Computed properties of LuAlBr4Cl2 (C2)

This crystal was built from YAlCl6 (C2) by replacing Y by Lu, then replacing 66.7% of the Cl by Br in an ordered pattern.

Method
The geometry is from HSE06+D3 (VASP, 500 eV cutoff) under symmetry constraints. Values from r2SCAN+D3(BJ) (our DFT code) and r2SCAN+D3(BJ)-ATM+SOC (our DFT code) follow a separate relaxation.

Computing times, on virtual CPUs of a shared AMD EPYC server
Method | k-points | One run
HSE06+D3 (VASP) | 2×2×2 | not given
r2SCAN+D3(BJ) (our DFT code) | 5×5×4 | 69 s on 1 CPU
r2SCAN+D3(BJ)-ATM+SOC (our DFT code) | 5×5×4 | 48 s on 2 CPUs
r2SCAN0 (VASP) | 3×3×2 | not given
HSE06+BSE (VASP) | 5×5×5 | not given
One run is the wall time to compute the 8-atom cell from scratch, at fixed geometry with those k-points, plus any analysis of its bands, orbitals and charges, which differs between methods. Semilocal runs correct the energies, forces and stresses of HSE06+D3 (VASP) for a coarse k-mesh, and a single run's time leaves them out. The time of a method with +BSE in its name includes its semilocal bands and screening, but not the run whose gap it borrows.

The formation energy's elemental references include the Br2 molecule. HSE06+D3 (VASP): In tests on layered crystals, this functional mostly had a layer's own lattice within 1%, but put the layers 2 to 3% too far apart. The HSE06+D3 k-mesh is coarse, which can put its gap about 0.1 eV off.

Structure
{"space_group": "C2 (No. 5)", "abc_angstrom": [6.569, 11.493, 6.63], "angles": [90, 107.81, 90], "sites": [["Al", "2a", 0, 0.332, 0], ["Br", "4c", 0.2142, 0.1779, 0.2415], ["Cl", "4c", 0.2684, 0.838, 0.205], ["Br", "4c", 0.2279, 0.4821, 0.2411], ["Lu", "2a", 0, 0.996, 0]]}

Lu has 4 Br at 2.74 and 2 Cl at 2.61 Å; Al has 4 Br at 2.51 and 2 Cl at 2.33 Å.

Stability
At 0 K, HSE06+D3 finds no imaginary vibration at the zone centre.

Properties
Property | Method and value
Band gap (eV) | HSE06+D3 gives 5.07, r2SCAN+D3(BJ) gives 4.37, r2SCAN+D3(BJ)-ATM+SOC gives 4.32
Formation energy (eV/atom) | r2SCAN+D3(BJ) gives −1.974, r2SCAN+D3(BJ)-ATM+SOC gives −1.966
Volume per atom (Å³) | HSE06+D3 gives 29.78, r2SCAN+D3(BJ) gives 28.41, r2SCAN+D3(BJ)-ATM+SOC gives 28.62
Harmonic-mean hole mass (m_e) | r2SCAN+D3(BJ) gives 1.68

In HSE06+D3 the valence edge is mainly Br p.